Relaxed structures: Ba2RhAgN

In Ba2RhAgN, one N atom in 6 was replaced by O or P. All runs used one cell of 30 atoms, in which the atoms and the lattice relaxed.

Ba2RhAgN (P4/mmm), relaxed in BEEF-vdW (VASP):
{"group": "P4/mmm", "cell": {"a": 5.83, "c": 3.853}, "sites": [["Ag", "1c", 0.5, 0.5, 0], ["Ba", "2e", 0, 0.5, 0.5], ["N", "1b", 0, 0, 0.5], ["Rh", "1a", 0, 0, 0]]}

Ba2RhAgN (P4/mmm), relaxed in r2SCAN+rVV10 (our DFT code):
{"group": "P4/mmm", "cell": {"a": 5.726, "c": 3.789}, "sites": [["Ag", "1c", 0.5, 0.5, 0], ["Ba", "2e", 0, 0.5, 0.5], ["N", "1b", 0, 0, 0.5], ["Rh", "1a", 0, 0, 0]]}

O substituting for N in Ba2RhAgN (P4/mmm), 1 in 6, relaxed in r2SCAN (our DFT code):
{"group": "I4/mmm", "cell": {"a": 8.12, "c": 22.975}, "sites": [["Ag", "4d", 0, 0.5, 0.25], ["Ag", "8g", 0, 0.5, 0.0827], ["Ba", "8h", 0.2451, 0.2451, 0], ["Ba", "16m", 0.2489, 0.2489, 0.3335], ["N", "2b", 0, 0, 0.5], ["N", "4e", 0, 0, 0.1704], ["N", "4e", 0, 0, 0.3341], ["O", "2a", 0, 0, 0], ["Rh", "4e", 0, 0, 0.0888], ["Rh", "4e", 0, 0, 0.2518], ["Rh", "4e", 0, 0, 0.4172]]}

O substituting for N in Ba2RhAgN (P4/mmm), 1 in 6, relaxed in PBEsol (our DFT code):
{"group": "I4/mmm", "cell": {"a": 7.992, "c": 22.752}, "sites": [["Ag", "4d", 0, 0.5, 0.25], ["Ag", "8g", 0, 0.5, 0.0826], ["Ba", "8h", 0.2462, 0.2462, 0], ["Ba", "16m", 0.2489, 0.2489, 0.3335], ["N", "2b", 0, 0, 0.5], ["N", "4e", 0, 0, 0.1695], ["N", "4e", 0, 0, 0.3338], ["O", "2a", 0, 0, 0], ["Rh", "4e", 0, 0, 0.0878], ["Rh", "4e", 0, 0, 0.2512], ["Rh", "4e", 0, 0, 0.4171]]}

O substituting for N in Ba2RhAgN (P4/mmm), 1 in 6, relaxed in BEEF-vdW (VASP):
{"group": "I4/mmm", "cell": {"a": 8.202, "c": 23.328}, "sites": [["Ag", "4d", 0, 0.5, 0.25], ["Ag", "8g", 0, 0.5, 0.083], ["Ba", "8h", 0.2451, 0.2451, 0], ["Ba", "16m", 0.2488, 0.2488, 0.3334], ["N", "2b", 0, 0, 0.5], ["N", "4e", 0, 0, 0.1709], ["N", "4e", 0, 0, 0.3342], ["O", "2a", 0, 0, 0], ["Rh", "4e", 0, 0, 0.0894], ["Rh", "4e", 0, 0, 0.252], ["Rh", "4e", 0, 0, 0.4173]]}

O substituting for N in Ba2RhAgN (P4/mmm), 1 in 6, relaxed in r2SCAN+rVV10 (our DFT code):
{"group": "I4/mmm", "cell": {"a": 8.054, "c": 22.907}, "sites": [["Ag", "4d", 0, 0.5, 0.25], ["Ag", "8g", 0, 0.5, 0.0827], ["Ba", "8h", 0.2452, 0.2452, 0], ["Ba", "16m", 0.249, 0.249, 0.3335], ["N", "2b", 0, 0, 0.5], ["N", "4e", 0, 0, 0.1703], ["N", "4e", 0, 0, 0.334], ["O", "2a", 0, 0, 0], ["Rh", "4e", 0, 0, 0.0885], ["Rh", "4e", 0, 0, 0.2517], ["Rh", "4e", 0, 0, 0.4172]]}

O substituting for N in Ba2RhAgN (P4/mmm), 1 in 6, relaxed in HSE06 (our DFT code):
{"group": "I4/mmm", "cell": {"a": 8.143, "c": 22.885}, "sites": [["Ag", "4d", 0, 0.5, 0.25], ["Ag", "8g", 0, 0.5, 0.0826], ["Ba", "8h", 0.2434, 0.2434, 0], ["Ba", "16m", 0.2489, 0.2489, 0.3337], ["N", "2b", 0, 0, 0.5], ["N", "4e", 0, 0, 0.1719], ["N", "4e", 0, 0, 0.3343], ["O", "2a", 0, 0, 0], ["Rh", "4e", 0, 0, 0.09], ["Rh", "4e", 0, 0, 0.2525], ["Rh", "4e", 0, 0, 0.4172]]}

P substituting for N in Ba2RhAgN (P4/mmm), 1 in 6, relaxed in r2SCAN (our DFT code):
{"group": "I4/mmm", "cell": {"a": 8.261, "c": 23.324}, "sites": [["Ag", "4d", 0, 0.5, 0.25], ["Ag", "8g", 0, 0.5, 0.0843], ["Ba", "8h", 0.237, 0.237, 0.5], ["Ba", "16m", 0.2494, 0.2494, 0.167], ["N", "2b", 0, 0, 0.5], ["N", "4e", 0, 0, 0.1756], ["N", "4e", 0, 0, 0.337], ["P", "2a", 0, 0, 0], ["Rh", "4e", 0, 0, 0.094], ["Rh", "4e", 0, 0, 0.2558], ["Rh", "4e", 0, 0, 0.4175]]}

P substituting for N in Ba2RhAgN (P4/mmm), 1 in 6, relaxed in PBEsol (our DFT code):
{"group": "I4/mmm", "cell": {"a": 8.125, "c": 23.15}, "sites": [["Ag", "4d", 0, 0.5, 0.25], ["Ag", "8g", 0, 0.5, 0.0843], ["Ba", "8h", 0.2372, 0.2372, 0.5], ["Ba", "16m", 0.2495, 0.2495, 0.1671], ["N", "2b", 0, 0, 0.5], ["N", "4e", 0, 0, 0.1756], ["N", "4e", 0, 0, 0.3371], ["P", "2a", 0, 0, 0], ["Rh", "4e", 0, 0, 0.0941], ["Rh", "4e", 0, 0, 0.2558], ["Rh", "4e", 0, 0, 0.4176]]}

P substituting for N in Ba2RhAgN (P4/mmm), 1 in 6, relaxed in BEEF-vdW (VASP):
{"group": "I4/mmm", "cell": {"a": 8.337, "c": 23.67}, "sites": [["Ag", "4d", 0, 0.5, 0.25], ["Ag", "8g", 0, 0.5, 0.0842], ["Ba", "8h", 0.2375, 0.2375, 0.5], ["Ba", "16m", 0.2494, 0.2494, 0.167], ["N", "2b", 0, 0, 0.5], ["N", "4e", 0, 0, 0.1758], ["N", "4e", 0, 0, 0.3369], ["P", "2a", 0, 0, 0], ["Rh", "4e", 0, 0, 0.0942], ["Rh", "4e", 0, 0, 0.2558], ["Rh", "4e", 0, 0, 0.4174]]}

P substituting for N in Ba2RhAgN (P4/mmm), 1 in 6, relaxed in r2SCAN+rVV10 (our DFT code):
{"group": "I4/mmm", "cell": {"a": 8.196, "c": 23.258}, "sites": [["Ag", "4d", 0, 0.5, 0.25], ["Ag", "8g", 0, 0.5, 0.0842], ["Ba", "8h", 0.2371, 0.2371, 0.5], ["Ba", "16m", 0.2494, 0.2494, 0.167], ["N", "2b", 0, 0, 0.5], ["N", "4e", 0, 0, 0.1755], ["N", "4e", 0, 0, 0.337], ["P", "2a", 0, 0, 0], ["Rh", "4e", 0, 0, 0.0938], ["Rh", "4e", 0, 0, 0.2557], ["Rh", "4e", 0, 0, 0.4175]]}

P substituting for N in Ba2RhAgN (P4/mmm), 1 in 6, relaxed in HSE06 (our DFT code):
{"group": "I4/mmm", "cell": {"a": 8.293, "c": 23.197}, "sites": [["Ag", "4d", 0, 0.5, 0.25], ["Ag", "8g", 0, 0.5, 0.0841], ["Ba", "8h", 0.237, 0.237, 0.5], ["Ba", "16m", 0.2492, 0.2492, 0.1669], ["N", "2b", 0, 0, 0.5], ["N", "4e", 0, 0, 0.176], ["N", "4e", 0, 0, 0.3371], ["P", "2a", 0, 0, 0], ["Rh", "4e", 0, 0, 0.0944], ["Rh", "4e", 0, 0, 0.2561], ["Rh", "4e", 0, 0, 0.4175]]}
